Relaxed structures: IrPtPd2Si4

One point defect at a time was put into IrPtPd2Si4: Pd vacancy (next to 2 Pd, 2 Pt and 6 Si); Ir vacancy; O interstitial. The perfect cell has 32 atoms. Its lattice was held, and the atoms relaxed.

A neutral Pd vacancy (next to 2 Pd, 2 Pt and 6 Si) in IrPtPd2Si4 (Pm), 32-atom cell, relaxed in r2SCAN:
31
Lattice="-5.506 0 -6.0181 5.5596 0 -6.0679 5.5328 -7.0403 -0.0249" pbc="T T T"
Pd 2.793 -5.232 -10.181
Pd 2.791 -1.735 -10.238
Si 0.956 -3.507 -9.602
Si 1.065 0 -9.499
Si 4.633 -5.285 -8.663
Si -0.9 -1.755 -8.638
Pd 2.773 -3.379 -7.87
Pd -2.732 0 -7.834
Pt 0.026 -3.516 -7.251
Pt 5.559 -3.524 -7.276
Pt 0.078 0 -7.258
Si 7.335 -5.441 -6.517
Si 1.774 -5.238 -6.508
Si 1.802 -1.599 -6.492
Si 3.739 0 -5.711
Si -1.624 -3.531 -5.502
Si 3.909 -3.509 -5.527
Si -1.7 0 -5.543
Ir 0.015 -5.35 -4.872
Ir 5.534 -5.324 -4.892
Ir 0.001 -1.717 -4.867
Ir 5.548 -1.69 -4.896
Pd 2.764 -5.305 -4.195
Pd 2.766 -1.808 -4.138
Si 0.93 -3.533 -3.559
Si 0.973 0 -3.484
Si 4.576 -5.286 -2.594
Si -0.956 -1.754 -2.569
Pd 2.746 -3.661 -1.827
Pt -0.032 0 -1.229
Si 1.747 -1.802 -0.465

A neutral Pd vacancy (next to 2 Pd, 2 Pt and 6 Si) in IrPtPd2Si4 (Pm), 32-atom cell, relaxed in PBEsol:
31
Lattice="-5.482 0 -5.9913 5.5258 0 -6.0321 5.5039 -7.0186 -0.0204" pbc="T T T"
Pd 2.756 -1.742 -10.176
Pd 2.754 -5.216 -10.121
Si 0.944 -3.493 -9.563
Si 1.085 0 -9.427
Si 4.59 -5.269 -8.604
Si -0.914 -1.75 -8.583
Si 4.565 -1.747 -8.582
Pd 2.768 -3.385 -7.839
Pd -2.71 0 -7.81
Pt 0.034 -3.503 -7.202
Pt 5.538 -3.516 -7.222
Pt 0.074 0 -7.208
Si 7.3 -5.416 -6.495
Si 1.767 -5.226 -6.485
Si 1.796 -1.602 -6.475
Si 3.708 0 -5.666
Si -1.622 -3.53 -5.464
Si 3.882 -3.489 -5.485
Si -1.713 0 -5.508
Ir 0.002 -5.359 -4.852
Ir 5.49 -5.31 -4.871
Ir -0.013 -1.709 -4.851
Ir 5.506 -1.659 -4.872
Pd 2.734 -5.276 -4.164
Pd 2.732 -1.802 -4.11
Si 0.922 -3.525 -3.551
Si 0.976 0 -3.474
Si 4.543 -5.272 -2.57
Pd 2.747 -3.634 -1.828
Pt -0.022 0 -1.218
Si 1.745 -1.792 -0.473

A neutral Ir vacancy in IrPtPd2Si4 (Pm), 32-atom cell, relaxed in r2SCAN:
31
Lattice="-5.506 0 -6.0181 5.5596 0 -6.0679 5.5328 -7.0403 -0.0249" pbc="T T T"
Pd 2.85 -5.28 -10.278
Pd 2.82 -1.757 -10.248
Si 6.491 -6.853 -9.577
Si 0.961 -3.476 -9.603
Si 4.667 -5.28 -8.709
Si -0.889 -1.762 -8.597
Pd 2.781 -3.519 -7.921
Pd -2.752 -0.001 -7.896
Pd 2.801 -0.009 -7.909
Pt 0.031 -3.63 -7.225
Pt 5.583 -3.472 -7.193
Pt 0.05 -0.048 -7.168
Si 1.725 -5.28 -6.461
Si 7.296 -5.28 -6.507
Si 1.754 -1.805 -6.496
Si 9.38 -7.017 -5.578
Si 3.871 -3.498 -5.556
Si -1.686 -3.543 -5.528
Si -1.661 -0.022 -5.531
Ir 5.539 -5.28 -4.882
Ir 5.559 -1.575 -4.863
Ir 0.026 -1.945 -4.838
Pd 2.717 -5.28 -4.23
Pd 2.793 -1.763 -4.205
Si 0.934 -0.044 -3.56
Si 0.932 -3.707 -3.509
Si 4.592 -5.28 -2.663
Si -0.916 -1.759 -2.553
Pd 2.774 -3.511 -1.866
Pt 5.537 -6.93 -1.207
Si 1.727 -1.715 -0.453

A neutral Ir vacancy in IrPtPd2Si4 (Pm), 32-atom cell, relaxed in PBEsol:
31
Lattice="-5.482 0 -5.9913 5.5258 0 -6.0321 5.5039 -7.0186 -0.0204" pbc="T T T"
Pd 2.805 -5.264 -10.211
Pd 2.779 -1.752 -10.183
Si 0.958 -3.469 -9.557
Si 6.452 -6.836 -9.539
Si 4.623 -5.264 -8.652
Si -0.902 -1.754 -8.547
Pd 2.775 -7.01 -7.885
Pd 2.775 -3.518 -7.885
Pd 2.794 -0.009 -7.879
Pt 0.036 -3.613 -7.178
Pt 5.557 -3.465 -7.147
Pt 0.053 -0.044 -7.127
Si 7.262 -5.264 -6.484
Si 1.751 -1.795 -6.475
Si 1.71 -5.264 -6.417
Si 9.323 -6.989 -5.531
Si -1.685 -3.539 -5.49
Si 3.838 -3.485 -5.513
Si -1.666 -0.025 -5.493
Ir 5.499 -5.264 -4.859
Ir 0.013 -1.925 -4.822
Ir 5.517 -1.585 -4.843
Pd 2.699 -5.264 -4.195
Pd 2.758 -1.757 -4.171
Si 0.926 -3.692 -3.507
Si 0.936 -0.041 -3.545
Si 4.558 -5.264 -2.633
Si -0.924 -1.756 -2.535
Pd 2.772 -3.5 -1.867
Pt 5.518 -6.915 -1.187
Si 1.729 -1.714 -0.463

A neutral O interstitial in IrPtPd2Si4 (Pm), 32-atom cell, relaxed in r2SCAN:
33
Lattice="-5.506 0 -6.0181 5.5596 0 -6.0679 5.5328 -7.0403 -0.0249" pbc="T T T"
Pd 2.831 -5.387 -10.36
Pd 2.831 -1.653 -10.36
Si 0.961 -3.52 -9.61
Si 6.538 -7.03 -9.504
Si 4.652 -5.247 -8.656
Si -0.879 -1.724 -8.578
Pd 2.927 -3.52 -8.393
Pd 2.809 -6.754 -7.819
Pd 2.809 -0.287 -7.819
Pt 5.656 -3.52 -7.264
Pt 5.586 -7.013 -7.245
Pt -0.002 -3.52 -7.242
Si 7.352 -5.351 -6.571
Si -3.714 -1.69 -6.521
Si 1.78 -5.064 -6.407
Si 1.78 -1.977 -6.407
O 2.699 -3.52 -5.999
Si 3.824 -6.949 -5.593
Si 3.824 -0.091 -5.593
Si -1.657 -3.52 -5.493
Si 4.236 -3.52 -5.295
Ir 5.582 -5.369 -4.887
Ir 5.582 -1.672 -4.887
Ir 0.032 -5.319 -4.837
Ir 0.032 -1.722 -4.837
Pd 2.789 -5.457 -3.984
Pd 2.789 -1.584 -3.984
Si 0.999 -3.52 -3.535
Si 0.978 -0.011 -3.436
Si 4.627 -5.317 -2.56
Si -0.907 -1.793 -2.588
Pd 2.791 -3.52 -1.829
Pt 0.027 -0.027 -1.178

A neutral O interstitial in IrPtPd2Si4 (Pm), 32-atom cell, relaxed in PBEsol:
33
Lattice="-5.482 0 -5.9913 5.5258 0 -6.0321 5.5039 -7.0186 -0.0204" pbc="T T T"
Pd 2.795 -5.368 -10.29
Pd 2.795 -1.651 -10.29
Si 0.961 -3.509 -9.561
Si 6.505 -7.009 -9.452
Si 4.625 -5.23 -8.599
Si -0.894 -1.715 -8.524
Pd 2.922 -3.509 -8.338
Pd 2.809 -6.761 -7.795
Pd 2.809 -0.258 -7.795
Pt 5.568 -6.996 -7.191
Pt -0.011 -3.509 -7.198
Pt 5.627 -3.509 -7.199
Si 7.317 -5.323 -6.541
Si 1.765 -5.067 -6.4
Si 1.765 -1.952 -6.4
O 2.668 -3.509 -5.99
Si 3.792 -6.933 -5.556
Si 3.792 -0.085 -5.556
Si -1.657 -3.509 -5.445
Si 4.178 -3.509 -5.213
Ir 5.545 -5.357 -4.858
Ir 5.545 -1.662 -4.858
Ir 0.018 -5.311 -4.822
Ir 0.018 -1.708 -4.822
Pd 2.761 -5.422 -3.972
Pd 2.761 -1.597 -3.972
Si 0.996 -3.509 -3.526
Si 0.979 -0.009 -3.42
Si -0.901 -1.788 -2.567
Si 4.588 -5.303 -2.532
Pd 2.784 -3.509 -1.833
Pt 0.042 -0.023 -1.159
Si 1.791 -1.695 -0.509
